Cubic Rb2AgCrF6 from first principles

The starting structure is Materials Project mp-1110610.

Method
VASP relaxed the atoms and the lattice in PBE+U, with PBE PAW potentials (F, Cr_pv, Rb_sv, Ag), a 520 eV cutoff, Gaussian smearing of 0.05 eV, U = 3.7 eV on Cr d and 5×5×5 k-points along the computed cell's own vectors. r2SCAN was run once at that geometry, with no U, from the same starting spins. Its potential for Cr has the 3p shell in the core. The spins are collinear and spin–orbit coupling is left out, so no moment has an orbital part. An atom's moment is the part within a sphere round it, so the atoms' moments needn't add up to the cell's. In a test, such moments on V to Ni lay typically 0.2 to 0.4 μB from measured ordered moments. In a test, a search of spin orders like the one below ended with antiparallel spins for three in four known antiferromagnets, and with parallel ones for seven in eight ferromagnets.

Computing times, on virtual CPUs of a shared Intel Xeon server
Method | k-points | Work | Runs | Total CPU time
PBE+U (VASP) | 5×5×5 | 1 cell of 10 atoms, relaxed | 6 | 2 h
r2SCAN (VASP) | 5×5×5 | 1 cell of 10 atoms, fixed geometry | 1 | 18 min
A total includes any relaxation, mostly from another method's geometry, and further runs for band edges, spin states, other properties or references, whose cells and meshes can differ.

The PBE+U formation energy is against the pure elements, each relaxed by the same method but with no U on Cr. It includes the fitted corrections of Wang et al. (2021) that the Materials Project uses: −0.462 eV for each F and −1.999 eV for each Cr. In a test on known compounds, such values lay typically 0.05 eV per atom from measured enthalpies, and over 0.18 in one case of ten. It doesn't show whether the crystal is stable against other compounds.

Structure
The crystal is cubic, Fm-3m (No. 225), with a = 8.797 Å. These and the sites are of the conventional cell, and the computed one has 10 atoms.

Element | Site | Position | Spin moment in PBE+U (μB) | Spin moment in r2SCAN (μB)
F | 24e | 0, 0, 0.2226 | 0.00 | 0.01
Cr | 4a | 0, 0, 0 | 2.93 | 2.88
Rb | 8c | 1/4, 1/4, 1/4 | 0.00 | 0.00
Ag | 4b | 0, 0, 1/2 | −0.02 | −0.01

Results
Net spin moment of the 10-atom cell: PBE+U gives 3.00 μB, r2SCAN gives 3.00 μB
Formation energy: PBE+U gives −2.750 eV/atom
Volume: PBE+U gives 17.02 Å³ per atom

In PBE+U the state given has parallel spins, and a gap at the computed k-points. Its spins started with sizes of 4 μB on Cr. The crystal was first relaxed from a start with parallel spins, and two other patterns of signs were then tried at that geometry. The first state is the one given. The nearest other had antiparallel spins that cancel, and lay within 1 meV per atom of Cr of it, above or below. So small a difference leaves the true order open. The relaxation kept the symmetry of the atoms and their starting spins. Any distortions of under 0.02 Å were then averaged out.